Monoclinic V2CoNiSi8 from first principles

V2CoNiSi8 was modelled from Ru2CoNiSi8 (C2/m; itself made from NiSi2 by substitution) by replacing Ru by V.

Method
PBE: plane-wave DFT (VASP), gave the structure
MACE-MPA-0: machine-learned potential, relaxed for itself

Computing times, on virtual CPUs of a shared server
Method | k-points | One run
PBE (VASP) | 9×9×5 | not given
MS2 (GPAW) | 9×9×5 | 16 min on 8 CPUs
MACE-MPA-0 | n/a | under 1 s on 1 CPU
One run is the wall time to compute the 12-atom cell from scratch, at fixed geometry with those k-points, plus any analysis of its bands, orbitals and charges, which differs between methods.

The density of states is a broadened average over interpolated bands, and can be 20% or more from the value at the Fermi level itself. The properties listed below are for a state with no moment on Co or Ni.

Properties
Property | Method and value
Formation energy (eV/atom) | PBE gives −0.251, MACE-MPA-0 gives −0.264
Volume per atom (Å³) | PBE gives 14.10, MACE-MPA-0 gives 14.03
Bulk modulus (GPa) | MACE-MPA-0 gives 112
Density of states within 0.4 eV of E_F (states/eV per atom) | PBE gives 0.48

It has no band gap in PBE, and the states at the Fermi level are mainly V d.

Stability
At 0 K, MACE-MPA-0 finds no imaginary vibration in a supercell of 24 atoms.

Structure
The crystal is monoclinic, C2/m (No. 12), with a = 14.879 Å, b = 3.641 Å, c = 6.312 Å, β = 98.1°. Its sites are Si 4i (0.5691, 0, 0.194), 4i (0.3438, 0, 0.447), 4i (0.0685, 0, 0.686), 4i (0.1554, 0, 0.051); Co 2d (0, 1/2, 1/2); Ni 2a (0, 0, 0); V 4i (0.7494, 0, 0.245).